Relaxed structures: CaAl2Si2

Films of CaAl2Si2 with (11-20) faces were cut to different thicknesses. Each has the bulk's composition, and bare surfaces. The in-plane lattice was held at the bulk's, and all atoms relaxed.

The (11-20) surface of CaAl2Si2 (P-3m1), 4.1 Å film, relaxed in PBEsol (VASP):
10
Lattice="6.9828 0 0 0 7.1545 0 0 0 15.0653" pbc="T T F"
Si 5.125 1.202 6.317
Si 1.858 5.953 6.317
Al 2.658 1.076 6.791
Ca 0 3.577 6.786
Al 4.325 6.079 6.791
Ca 0 0 8.279
Al 4.325 2.501 8.274
Al 2.658 4.653 8.274
Si 1.858 2.375 8.748
Si 5.125 4.779 8.748

The (11-20) surface of CaAl2Si2 (P-3m1), 6.2 Å film, relaxed in PBEsol (VASP):
15
Lattice="6.9828 0 0 0 7.1545 0 0 0 17.1307" pbc="T T F"
Si 5.073 1.269 6.309
Si 1.91 5.885 6.309
Ca 0 3.577 6.517
Al 2.659 1.043 6.723
Al 4.324 6.112 6.723
Ca 0 0 8.565
Al 4.464 2.245 8.565
Si 1.803 2.486 8.565
Si 5.179 4.668 8.565
Al 2.519 4.909 8.565
Al 2.659 1.043 10.408
Al 4.324 6.112 10.408
Ca 0 3.577 10.614
Si 5.073 1.269 10.821
Si 1.91 5.885 10.821

The (11-20) surface of CaAl2Si2 (P-3m1), 8.3 Å film, relaxed in PBEsol (VASP):
20
Lattice="6.9828 0 0 0 7.1545 0 0 0 19.196" pbc="T T F"
Si 5.066 1.27 6.334
Si 1.917 5.885 6.334
Ca 0 3.577 6.618
Al 2.663 1.048 6.738
Al 4.32 6.107 6.738
Ca 0 0 8.419
Al 4.405 2.354 8.532
Al 2.577 4.801 8.532
Si 1.799 2.426 8.6
Si 5.184 4.729 8.6
Si 5.184 1.152 10.596
Si 1.799 6.003 10.596
Al 2.577 1.224 10.664
Al 4.405 5.931 10.664
Ca 0 3.577 10.777
Al 4.32 2.53 12.458
Al 2.663 4.625 12.458
Ca 0 0 12.578
Si 1.917 2.308 12.862
Si 5.066 4.847 12.862
